Relaxed structures: Zn2GeSiP4

In Zn2GeSiP4, every Si atom was replaced by Ti, V or Pb. Each began in the structure of Zn2GeSiP4, and the atoms and the lattice relaxed within its symmetry.

Zn2GeSiP4 (I-4), relaxed in r2SCAN (VASP):
{"group": "I-4", "cell": {"a": 5.409, "c": 10.59}, "sites": [["Ge", "2b", 0, 0, 0.5], ["P", "8g", 0.2391, 0.2564, 0.3723], ["Si", "2c", 0, 0.5, 0.25], ["Zn", "2a", 0, 0, 0], ["Zn", "2d", 0, 0.5, 0.75]]}

Zn2GeSiP4 (I-4), relaxed in PBEsol (GPAW):
{"group": "I-4", "cell": {"a": 5.396, "c": 10.589}, "sites": [["Ge", "2b", 0, 0, 0.5], ["P", "8g", 0.2423, 0.2566, 0.3722], ["Si", "2c", 0, 0.5, 0.25], ["Zn", "2a", 0, 0, 0], ["Zn", "2d", 0, 0.5, 0.75]]}

Zn2GeTiP4 (I-4), relaxed in PBEsol (GPAW):
{"group": "I-4", "cell": {"a": 5.431, "c": 10.972}, "sites": [["Ge", "2b", 0, 0, 0.5], ["P", "8g", 0.2461, 0.7515, 0.6235], ["Ti", "2c", 0, 0.5, 0.25], ["Zn", "2a", 0, 0, 0], ["Zn", "2d", 0, 0.5, 0.75]]}

Zn2GeVP4 (I-4), spin-polarized, relaxed in PBEsol (GPAW):
{"group": "I-4", "cell": {"a": 5.402, "c": 10.788}, "sites": [["Ge", "2b", 0, 0, 0.5], ["P", "8g", 0.2421, 0.2545, 0.3732], ["V", "2c", 0, 0.5, 0.25], ["Zn", "2a", 0, 0, 0], ["Zn", "2d", 0, 0.5, 0.75]]}

Zn2GePbP4 (I-4), relaxed in PBEsol (GPAW):
{"group": "I-4", "cell": {"a": 5.562, "c": 11.151}, "sites": [["Ge", "2b", 0, 0, 0.5], ["P", "8g", 0.2289, 0.7324, 0.6169], ["Pb", "2c", 0, 0.5, 0.25], ["Zn", "2a", 0, 0, 0], ["Zn", "2d", 0, 0.5, 0.75]]}

Zn2GeVP4 (I-4), held on the lattice of Zn2GeSiP4, spin-polarized, relaxed in r2SCAN (VASP):
{"group": "I-4", "cell": {"a": 5.409, "c": 10.59}, "sites": [["Ge", "2b", 0, 0, 0.5], ["P", "8g", 0.2414, 0.2516, 0.3745], ["V", "2c", 0, 0.5, 0.25], ["Zn", "2a", 0, 0, 0], ["Zn", "2d", 0, 0.5, 0.75]]}

Zn2GeVP4 (I-4), held on the lattice of Zn2GeSiP4, spin-polarized, relaxed in PBEsol (GPAW):
{"group": "I-4", "cell": {"a": 5.396, "c": 10.589}, "sites": [["Ge", "2b", 0, 0, 0.5], ["P", "8g", 0.2429, 0.2541, 0.3729], ["V", "2c", 0, 0.5, 0.25], ["Zn", "2a", 0, 0, 0], ["Zn", "2d", 0, 0.5, 0.75]]}
